Relaxed structures: LaCoGe3

In LaCoGe3, one Ge atom in 15 (5-fold site) was replaced by Ga, In or Sn. All runs used one cell of 25 atoms, in which the atoms and the lattice relaxed.

LaCoGe3 (I4mm), relaxed in HSEsol:
{"group": "I4mm", "cell": {"a": 4.283, "c": 9.715}, "sites": [["Co", "2a", 0, 0, 0.6688], ["Ge", "2a", 0, 0, 0.4358], ["Ge", "4b", 0, 0.5, 0.26], ["La", "2a", 0, 0, 0.0027]]}

Ga substituting for Ge (5-fold site) in LaCoGe3 (I4mm), 1 in 15, relaxed in r2SCAN:
{"group": "I4", "cell": {"a": 9.702, "c": 9.856}, "sites": [["Co", "2a", 0, 0, 0.3298], ["Co", "8c", 0.0998, 0.301, 0.8328], ["Ga", "2a", 0, 0, 0.5667], ["Ge", "4b", 0, 0.5, 0.2394], ["Ge", "8c", 0.0999, 0.8008, 0.7389], ["Ge", "8c", 0.1, 0.3006, 0.0652], ["Ge", "8c", 0.1003, 0.8, 0.2396], ["La", "2a", 0, 0, 0.9967], ["La", "8c", 0.101, 0.3006, 0.4963]]}

Ga substituting for Ge (5-fold site) in LaCoGe3 (I4mm), 1 in 15, relaxed in PBEsol:
{"group": "I4", "cell": {"a": 9.614, "c": 9.79}, "sites": [["Co", "2a", 0, 0, 0.3302], ["Co", "8c", 0.0998, 0.3008, 0.8331], ["Ga", "2a", 0, 0, 0.5665], ["Ge", "4b", 0, 0.5, 0.2395], ["Ge", "8c", 0.1, 0.8007, 0.739], ["Ge", "8c", 0.1001, 0.3005, 0.0654], ["Ge", "8c", 0.1003, 0.8, 0.2397], ["La", "2a", 0, 0, 0.9958], ["La", "8c", 0.1009, 0.3007, 0.4955]]}

Ga substituting for Ge (5-fold site) in LaCoGe3 (I4mm), 1 in 15, relaxed in HSE06:
{"group": "I4", "cell": {"a": 9.661, "c": 9.815}, "sites": [["Co", "2a", 0, 0, 0.3279], ["Co", "8c", 0.0997, 0.301, 0.8319], ["Ga", "2a", 0, 0, 0.565], ["Ge", "4b", 0, 0.5, 0.2401], ["Ge", "8c", 0.1002, 0.3005, 0.0645], ["Ge", "8c", 0.1003, 0.7999, 0.2404], ["Ge", "8c", 0.1004, 0.8001, 0.7398], ["La", "2a", 0, 0, 0.9967], ["La", "8c", 0.101, 0.3009, 0.4967]]}

Ga substituting for Ge (5-fold site) in LaCoGe3 (I4mm), 1 in 15, relaxed in HSEsol:
{"group": "I4", "cell": {"a": 9.569, "c": 9.729}, "sites": [["Co", "2a", 0, 0, 0.3283], ["Co", "8c", 0.0997, 0.301, 0.8321], ["Ga", "2a", 0, 0, 0.5651], ["Ge", "4b", 0, 0.5, 0.2402], ["Ge", "8c", 0.1002, 0.3005, 0.0646], ["Ge", "8c", 0.1003, 0.8002, 0.7398], ["Ge", "8c", 0.1004, 0.7999, 0.2405], ["La", "2a", 0, 0, 0.9963], ["La", "8c", 0.1009, 0.3008, 0.4962]]}

In substituting for Ge (5-fold site) in LaCoGe3 (I4mm), 1 in 15, relaxed in r2SCAN:
{"group": "I4", "cell": {"a": 9.768, "c": 9.898}, "sites": [["Co", "2a", 0, 0, 0.3205], ["Co", "8c", 0.1006, 0.3031, 0.8322], ["Ge", "4b", 0, 0.5, 0.2389], ["Ge", "8c", 0.0991, 0.7998, 0.2389], ["Ge", "8c", 0.1022, 0.2996, 0.064], ["Ge", "8c", 0.1049, 0.7915, 0.7425], ["In", "2a", 0, 0, 0.5721], ["La", "2a", 0, 0, 0.9941], ["La", "8c", 0.1016, 0.306, 0.497]]}

In substituting for Ge (5-fold site) in LaCoGe3 (I4mm), 1 in 15, relaxed in PBEsol:
{"group": "I4", "cell": {"a": 9.678, "c": 9.832}, "sites": [["Co", "2a", 0, 0, 0.3209], ["Co", "8c", 0.1003, 0.3027, 0.8326], ["Ge", "4b", 0, 0.5, 0.2387], ["Ge", "8c", 0.0989, 0.7994, 0.2389], ["Ge", "8c", 0.1023, 0.2996, 0.0643], ["Ge", "8c", 0.1045, 0.7923, 0.7431], ["In", "2a", 0, 0, 0.5713], ["La", "2a", 0, 0, 0.9936], ["La", "8c", 0.1015, 0.306, 0.4961]]}

In substituting for Ge (5-fold site) in LaCoGe3 (I4mm), 1 in 15, relaxed in HSE06:
{"group": "I4", "cell": {"a": 9.726, "c": 9.856}, "sites": [["Co", "2a", 0, 0, 0.319], ["Co", "8c", 0.1003, 0.303, 0.8312], ["Ge", "4b", 0, 0.5, 0.2395], ["Ge", "8c", 0.099, 0.7995, 0.2399], ["Ge", "8c", 0.1025, 0.2995, 0.0633], ["Ge", "8c", 0.1052, 0.7914, 0.7432], ["In", "2a", 0, 0, 0.5706], ["La", "2a", 0, 0, 0.9946], ["La", "8c", 0.1016, 0.3061, 0.4974]]}

In substituting for Ge (5-fold site) in LaCoGe3 (I4mm), 1 in 15, relaxed in HSEsol:
{"group": "I4", "cell": {"a": 9.631, "c": 9.77}, "sites": [["Co", "2a", 0, 0, 0.3195], ["Co", "8c", 0.1003, 0.3029, 0.8314], ["Ge", "4b", 0, 0.5, 0.2395], ["Ge", "8c", 0.0991, 0.7996, 0.2399], ["Ge", "8c", 0.1023, 0.2995, 0.0633], ["Ge", "8c", 0.105, 0.7916, 0.7434], ["In", "2a", 0, 0, 0.5707], ["La", "2a", 0, 0, 0.9941], ["La", "8c", 0.1014, 0.3058, 0.4969]]}

Sn substituting for Ge (5-fold site) in LaCoGe3 (I4mm), 1 in 15, relaxed in r2SCAN:
{"group": "I4", "cell": {"a": 9.777, "c": 9.895}, "sites": [["Co", "2a", 0, 0, 0.3219], ["Co", "8c", 0.1007, 0.3025, 0.8315], ["Ge", "4b", 0, 0.5, 0.2388], ["Ge", "8c", 0.0986, 0.7995, 0.2387], ["Ge", "8c", 0.102, 0.299, 0.0636], ["Ge", "8c", 0.1043, 0.7922, 0.7426], ["La", "2a", 0, 0, 0.9953], ["La", "8c", 0.1011, 0.3061, 0.4981], ["Sn", "2a", 0, 0, 0.5698]]}

Sn substituting for Ge (5-fold site) in LaCoGe3 (I4mm), 1 in 15, relaxed in PBEsol:
{"group": "I4", "cell": {"a": 9.687, "c": 9.828}, "sites": [["Co", "2a", 0, 0, 0.322], ["Co", "8c", 0.1005, 0.3022, 0.8319], ["Ge", "4b", 0, 0.5, 0.2386], ["Ge", "8c", 0.0987, 0.7993, 0.2387], ["Ge", "8c", 0.1019, 0.299, 0.0639], ["Ge", "8c", 0.1041, 0.7926, 0.7432], ["La", "2a", 0, 0, 0.9947], ["La", "8c", 0.101, 0.3059, 0.4972], ["Sn", "2a", 0, 0, 0.5692]]}

Sn substituting for Ge (5-fold site) in LaCoGe3 (I4mm), 1 in 15, relaxed in HSE06:
{"group": "I4", "cell": {"a": 9.737, "c": 9.843}, "sites": [["Co", "2a", 0, 0, 0.321], ["Co", "8c", 0.1006, 0.3024, 0.8307], ["Ge", "4b", 0, 0.5, 0.2394], ["Ge", "8c", 0.0985, 0.7994, 0.2394], ["Ge", "8c", 0.102, 0.2989, 0.0631], ["Ge", "8c", 0.1044, 0.7922, 0.7432], ["La", "2a", 0, 0, 0.9955], ["La", "8c", 0.101, 0.3059, 0.4983], ["Sn", "2a", 0, 0, 0.569]]}

Sn substituting for Ge (5-fold site) in LaCoGe3 (I4mm), 1 in 15, relaxed in HSEsol:
{"group": "I4", "cell": {"a": 9.645, "c": 9.756}, "sites": [["Co", "2a", 0, 0, 0.3213], ["Co", "8c", 0.1005, 0.3024, 0.8309], ["Ge", "4b", 0, 0.5, 0.2394], ["Ge", "8c", 0.0986, 0.7994, 0.2395], ["Ge", "8c", 0.1019, 0.299, 0.0632], ["Ge", "8c", 0.1043, 0.7922, 0.7434], ["La", "2a", 0, 0, 0.995], ["La", "8c", 0.1009, 0.3057, 0.4978], ["Sn", "2a", 0, 0, 0.569]]}
